Relaxed structures: Fe3Co5

The amount of Ru in Fe3Co5 was varied, by putting it in place of one Fe atom (site 3 of 3) in cells of 32 and 16 atoms. In each cell the atoms and the lattice relaxed.

Ru substituting for Fe (site 3 of 3) in Fe3Co5 (Pmm2), 8.33% Ru, spin-polarized, relaxed in PBE (VASP):
{"group": "Fmm2", "cell": {"a": 8.023, "b": 11.359, "c": 16.068}, "sites": [["Co", "4a", 0, 0, 0.4992], ["Co", "4a", 0, 0, 0.9974], ["Co", "8b", 0.25, 0.25, 0.3785], ["Co", "8c", 0, 0.1242, 0.8713], ["Co", "8c", 0, 0.1253, 0.6253], ["Co", "8c", 0, 0.1259, 0.124], ["Co", "8c", 0, 0.1318, 0.3759], ["Co", "8c", 0, 0.2486, 0.9998], ["Co", "8d", 0.2462, 0, 0.3766], ["Co", "16e", 0.2438, 0.1276, 0.7494], ["Fe", "4a", 0, 0, 0.7505], ["Fe", "8b", 0.25, 0.25, 0.1246], ["Fe", "8c", 0, 0.2475, 0.2503], ["Fe", "8d", 0.2497, 0, 0.6258], ["Fe", "16e", 0.25, 0.1245, 0.4993], ["Ru", "4a", 0, 0, 0.2538]]}

Ru substituting for Fe (site 3 of 3) in Fe3Co5 (Pmm2), 16.7% Ru, spin-polarized, relaxed in PBE (VASP):
16
Lattice="-4.0154 2.8676 -0.0001 4.0154 2.8676 0.0001 0.0001 -2.8676 -8.0262" pbc="T T T"
Ru -1.004 0 -6.096
Co -3.011 1.434 -6.001
Co 1.004 1.434 -6.001
Fe -1.004 2.868 -6.012
Fe 0.992 0 -4.009
Co 3.012 1.404 -3.995
Co -1.004 1.464 -3.995
Fe 1.015 2.868 -4.009
Co -1.004 0 -2.034
Fe 1.004 1.434 -1.982
Co -1.004 2.868 -1.961
Fe 1.004 4.301 -1.982
Co -1.004 1.294 -0.01
Co -2.91 2.868 -0.029
Co 0.903 2.868 -0.029
Co -1.004 4.441 -0.01
